Relaxed structures: Ga3Al5N7P

In Ga3Al5N7P, one Al atom in 15 (site 1 of 5) was replaced by Sc, Cd or Sn. All runs used one cell of 48 atoms, in which the atoms and the lattice relaxed.

Ga3Al5N7P (P3m1), relaxed in r2SCAN+D3(BJ)-ATM:
{"group": "P3m1", "cell": {"a": 3.201, "c": 21.009}, "sites": [["Al", "1b", "1/3", "2/3", 0.1178], ["Al", "1b", "1/3", "2/3", 0.3511], ["Al", "1b", "1/3", "2/3", 0.6385], ["Al", "1b", "1/3", "2/3", 0.8781], ["Al", "1c", "2/3", "1/3", 0.2345], ["Ga", "1c", "2/3", "1/3", 0.518], ["Ga", "1c", "2/3", "1/3", 0.7579], ["Ga", "1c", "2/3", "1/3", 0.9976], ["N", "1b", "1/3", "2/3", 0.0279], ["N", "1b", "1/3", "2/3", 0.2612], ["N", "1b", "1/3", "2/3", 0.5484], ["N", "1b", "1/3", "2/3", 0.7882], ["N", "1c", "2/3", "1/3", 0.1448], ["N", "1c", "2/3", "1/3", 0.6647], ["N", "1c", "2/3", "1/3", 0.9045], ["P", "1c", "2/3", "1/3", 0.4069]]}

Sc substituting for Al (site 1 of 5) in Ga3Al5N7P (P3m1), 1 in 15, relaxed in r2SCAN:
{"group": "P31m", "cell": {"a": 5.597, "c": 21.057}, "sites": [["Al", "1a", 0, 0, 0.1168], ["Al", "1a", 0, 0, 0.3515], ["Al", "1a", 0, 0, 0.6383], ["Al", "2b", "1/3", "2/3", 0.1194], ["Al", "2b", "1/3", "2/3", 0.351], ["Al", "2b", "1/3", "2/3", 0.6374], ["Al", "2b", "1/3", "2/3", 0.8781], ["Al", "3c", 0, 0.332, 0.2348], ["Ga", "3c", 0, 0.3331, 0.5177], ["Ga", "3c", 0, 0.3354, 0.7567], ["Ga", "3c", 0, 0.3419, 0.9989], ["N", "1a", 0, 0, 0.0254], ["N", "1a", 0, 0, 0.2616], ["N", "1a", 0, 0, 0.5478], ["N", "1a", 0, 0, 0.7839], ["N", "2b", "1/3", "2/3", 0.0303], ["N", "2b", "1/3", "2/3", 0.2609], ["N", "2b", "1/3", "2/3", 0.5473], ["N", "2b", "1/3", "2/3", 0.7875], ["N", "3c", 0, 0.3315, 0.1451], ["N", "3c", 0, 0.3348, 0.6633], ["N", "3c", 0, 0.3636, 0.9066], ["P", "3c", 0, 0.3338, 0.4063], ["Sc", "1a", 0, 0, 0.8826]]}

Sc substituting for Al (site 1 of 5) in Ga3Al5N7P (P3m1), 1 in 15, relaxed in PBEsol:
{"group": "P31m", "cell": {"a": 5.585, "c": 21.158}, "sites": [["Al", "1a", 0, 0, 0.1161], ["Al", "1a", 0, 0, 0.3501], ["Al", "1a", 0, 0, 0.6393], ["Al", "2b", "1/3", "2/3", 0.1187], ["Al", "2b", "1/3", "2/3", 0.3496], ["Al", "2b", "1/3", "2/3", 0.6383], ["Al", "2b", "1/3", "2/3", 0.8781], ["Al", "3c", 0, 0.3321, 0.2338], ["Ga", "3c", 0, 0.333, 0.5191], ["Ga", "3c", 0, 0.3354, 0.7571], ["Ga", "3c", 0, 0.3412, 0.9984], ["N", "1a", 0, 0, 0.0251], ["N", "1a", 0, 0, 0.2607], ["N", "1a", 0, 0, 0.5488], ["N", "1a", 0, 0, 0.7844], ["N", "2b", "1/3", "2/3", 0.0296], ["N", "2b", "1/3", "2/3", 0.26], ["N", "2b", "1/3", "2/3", 0.5482], ["N", "2b", "1/3", "2/3", 0.7877], ["N", "3c", 0, 0.3315, 0.1444], ["N", "3c", 0, 0.3348, 0.6642], ["N", "3c", 0, 0.3616, 0.9065], ["P", "3c", 0, 0.3339, 0.4073], ["Sc", "1a", 0, 0, 0.8823]]}

Sc substituting for Al (site 1 of 5) in Ga3Al5N7P (P3m1), 1 in 15, relaxed in r2SCAN+D3(BJ)-ATM:
{"group": "P31m", "cell": {"a": 5.583, "c": 21.005}, "sites": [["Al", "1a", 0, 0, 0.1168], ["Al", "1a", 0, 0, 0.3515], ["Al", "1a", 0, 0, 0.6383], ["Al", "2b", "1/3", "2/3", 0.1195], ["Al", "2b", "1/3", "2/3", 0.351], ["Al", "2b", "1/3", "2/3", 0.6374], ["Al", "2b", "1/3", "2/3", 0.878], ["Al", "3c", 0, 0.332, 0.2349], ["Ga", "3c", 0, 0.3331, 0.5177], ["Ga", "3c", 0, 0.3353, 0.7567], ["Ga", "3c", 0, 0.342, 0.999], ["N", "1a", 0, 0, 0.0253], ["N", "1a", 0, 0, 0.2616], ["N", "1a", 0, 0, 0.5478], ["N", "1a", 0, 0, 0.784], ["N", "2b", "1/3", "2/3", 0.0303], ["N", "2b", "1/3", "2/3", 0.2609], ["N", "2b", "1/3", "2/3", 0.5473], ["N", "2b", "1/3", "2/3", 0.7874], ["N", "3c", 0, 0.3314, 0.1451], ["N", "3c", 0, 0.3347, 0.6633], ["N", "3c", 0, 0.3638, 0.9066], ["P", "3c", 0, 0.3338, 0.4064], ["Sc", "1a", 0, 0, 0.8827]]}

Cd substituting for Al (site 1 of 5) in Ga3Al5N7P (P3m1), 1 in 15, spin-polarized, relaxed in r2SCAN:
{"group": "P31m", "cell": {"a": 5.577, "c": 21.252}, "sites": [["Al", "1a", 0, 0, 0.3532], ["Al", "1a", 0, 0, 0.6499], ["Al", "1a", 0, 0, 0.8854], ["Al", "2b", "1/3", "2/3", 0.1213], ["Al", "2b", "1/3", "2/3", 0.3609], ["Al", "2b", "1/3", "2/3", 0.6498], ["Al", "2b", "1/3", "2/3", 0.8833], ["Al", "3c", 0, 0.3324, 0.767], ["Cd", "1a", 0, 0, 0.123], ["Ga", "3c", 0, 0.3306, 0.4759], ["Ga", "3c", 0, 0.3398, 0.2432], ["Ga", "3c", 0, 0.3401, 0.004], ["N", "1a", 0, 0, 0.2318], ["N", "1a", 0, 0, 0.4489], ["N", "1a", 0, 0, 0.7372], ["N", "1a", 0, 0, 0.9735], ["N", "2b", "1/3", "2/3", 0.2137], ["N", "2b", "1/3", "2/3", 0.4523], ["N", "2b", "1/3", "2/3", 0.7374], ["N", "2b", "1/3", "2/3", 0.9697], ["N", "3c", 0, 0.332, 0.854], ["N", "3c", 0, 0.3414, 0.3387], ["N", "3c", 0, 0.3784, 0.0932], ["P", "3c", 0, 0.333, 0.5907]]}

Cd substituting for Al (site 1 of 5) in Ga3Al5N7P (P3m1), 1 in 15, spin-polarized, relaxed in PBEsol:
{"group": "P31m", "cell": {"a": 5.575, "c": 21.268}, "sites": [["Al", "1a", 0, 0, 0.3529], ["Al", "1a", 0, 0, 0.6499], ["Al", "1a", 0, 0, 0.8854], ["Al", "2b", "1/3", "2/3", 0.1215], ["Al", "2b", "1/3", "2/3", 0.3608], ["Al", "2b", "1/3", "2/3", 0.6498], ["Al", "2b", "1/3", "2/3", 0.8834], ["Al", "3c", 0, 0.6675, 0.7669], ["Cd", "1a", 0, 0, 0.1236], ["Ga", "3c", 0, 0.6599, 0.2432], ["Ga", "3c", 0, 0.6607, 0.0042], ["Ga", "3c", 0, 0.6695, 0.4757], ["N", "1a", 0, 0, 0.2319], ["N", "1a", 0, 0, 0.4486], ["N", "1a", 0, 0, 0.7374], ["N", "1a", 0, 0, 0.9736], ["N", "2b", "1/3", "2/3", 0.2138], ["N", "2b", "1/3", "2/3", 0.4522], ["N", "2b", "1/3", "2/3", 0.7376], ["N", "2b", "1/3", "2/3", 0.9702], ["N", "3c", 0, 0.6244, 0.0934], ["N", "3c", 0, 0.6586, 0.3385], ["N", "3c", 0, 0.668, 0.8542], ["P", "3c", 0, 0.667, 0.59]]}

Cd substituting for Al (site 1 of 5) in Ga3Al5N7P (P3m1), 1 in 15, spin-polarized, relaxed in r2SCAN+D3(BJ)-ATM:
{"group": "P31m", "cell": {"a": 5.564, "c": 21.198}, "sites": [["Al", "1a", 0, 0, 0.3531], ["Al", "1a", 0, 0, 0.6498], ["Al", "1a", 0, 0, 0.8854], ["Al", "2b", "1/3", "2/3", 0.1214], ["Al", "2b", "1/3", "2/3", 0.361], ["Al", "2b", "1/3", "2/3", 0.6497], ["Al", "2b", "1/3", "2/3", 0.8833], ["Al", "3c", 0, 0.6676, 0.7669], ["Cd", "1a", 0, 0, 0.1232], ["Ga", "3c", 0, 0.6599, 0.2433], ["Ga", "3c", 0, 0.66, 0.0041], ["Ga", "3c", 0, 0.6695, 0.4759], ["N", "1a", 0, 0, 0.232], ["N", "1a", 0, 0, 0.4488], ["N", "1a", 0, 0, 0.7372], ["N", "1a", 0, 0, 0.9735], ["N", "2b", "1/3", "2/3", 0.2137], ["N", "2b", "1/3", "2/3", 0.4523], ["N", "2b", "1/3", "2/3", 0.7373], ["N", "2b", "1/3", "2/3", 0.9698], ["N", "3c", 0, 0.6219, 0.0933], ["N", "3c", 0, 0.6584, 0.3387], ["N", "3c", 0, 0.668, 0.854], ["P", "3c", 0, 0.667, 0.5905]]}

Sn substituting for Al (site 1 of 5) in Ga3Al5N7P (P3m1), 1 in 15, spin-polarized, relaxed in r2SCAN:
{"group": "P31m", "cell": {"a": 5.607, "c": 21.182}, "sites": [["Al", "1a", 0, 0, 0.3628], ["Al", "1a", 0, 0, 0.6483], ["Al", "1a", 0, 0, 0.8813], ["Al", "2b", "1/3", "2/3", 0.1222], ["Al", "2b", "1/3", "2/3", 0.3647], ["Al", "2b", "1/3", "2/3", 0.6486], ["Al", "2b", "1/3", "2/3", 0.8792], ["Al", "3c", 0, 0.6677, 0.7642], ["Ga", "3c", 0, 0.6587, 0.9991], ["Ga", "3c", 0, 0.6606, 0.2457], ["Ga", "3c", 0, 0.6673, 0.4833], ["N", "1a", 0, 0, 0.2219], ["N", "1a", 0, 0, 0.4528], ["N", "1a", 0, 0, 0.7376], ["N", "1a", 0, 0, 0.9719], ["N", "2b", "1/3", "2/3", 0.213], ["N", "2b", "1/3", "2/3", 0.454], ["N", "2b", "1/3", "2/3", 0.7381], ["N", "2b", "1/3", "2/3", 0.9679], ["N", "3c", 0, 0.6235, 0.0916], ["N", "3c", 0, 0.6634, 0.3384], ["N", "3c", 0, 0.6681, 0.8533], ["P", "3c", 0, 0.6665, 0.5939], ["Sn", "1a", 0, 0, 0.1201]]}

Sn substituting for Al (site 1 of 5) in Ga3Al5N7P (P3m1), 1 in 15, spin-polarized, relaxed in PBEsol:
{"group": "P31m", "cell": {"a": 5.602, "c": 21.227}, "sites": [["Al", "1a", 0, 0, 0.3623], ["Al", "1a", 0, 0, 0.6488], ["Al", "1a", 0, 0, 0.8814], ["Al", "2b", "1/3", "2/3", 0.1222], ["Al", "2b", "1/3", "2/3", 0.3644], ["Al", "2b", "1/3", "2/3", 0.6491], ["Al", "2b", "1/3", "2/3", 0.8793], ["Al", "3c", 0, 0.6677, 0.7644], ["Ga", "3c", 0, 0.6592, 0.9991], ["Ga", "3c", 0, 0.6603, 0.2457], ["Ga", "3c", 0, 0.6675, 0.4828], ["N", "1a", 0, 0, 0.2222], ["N", "1a", 0, 0, 0.4525], ["N", "1a", 0, 0, 0.738], ["N", "1a", 0, 0, 0.9721], ["N", "2b", "1/3", "2/3", 0.213], ["N", "2b", "1/3", "2/3", 0.4538], ["N", "2b", "1/3", "2/3", 0.7385], ["N", "2b", "1/3", "2/3", 0.9681], ["N", "3c", 0, 0.6259, 0.0914], ["N", "3c", 0, 0.6632, 0.3382], ["N", "3c", 0, 0.6682, 0.8535], ["P", "3c", 0, 0.6665, 0.5933], ["Sn", "1a", 0, 0, 0.1205]]}

Sn substituting for Al (site 1 of 5) in Ga3Al5N7P (P3m1), 1 in 15, spin-polarized, relaxed in r2SCAN+D3(BJ)-ATM:
{"group": "P31m", "cell": {"a": 5.593, "c": 21.132}, "sites": [["Al", "1a", 0, 0, 0.3629], ["Al", "1a", 0, 0, 0.6484], ["Al", "1a", 0, 0, 0.8812], ["Al", "2b", "1/3", "2/3", 0.1222], ["Al", "2b", "1/3", "2/3", 0.3647], ["Al", "2b", "1/3", "2/3", 0.6487], ["Al", "2b", "1/3", "2/3", 0.8791], ["Al", "3c", 0, 0.6677, 0.7642], ["Ga", "3c", 0, 0.6588, 0.999], ["Ga", "3c", 0, 0.6607, 0.2457], ["Ga", "3c", 0, 0.6673, 0.4833], ["N", "1a", 0, 0, 0.2217], ["N", "1a", 0, 0, 0.4528], ["N", "1a", 0, 0, 0.7377], ["N", "1a", 0, 0, 0.9718], ["N", "2b", "1/3", "2/3", 0.213], ["N", "2b", "1/3", "2/3", 0.454], ["N", "2b", "1/3", "2/3", 0.7381], ["N", "2b", "1/3", "2/3", 0.9679], ["N", "3c", 0, 0.6237, 0.0916], ["N", "3c", 0, 0.6635, 0.3383], ["N", "3c", 0, 0.6681, 0.8533], ["P", "3c", 0, 0.6665, 0.5938], ["Sn", "1a", 0, 0, 0.1199]]}
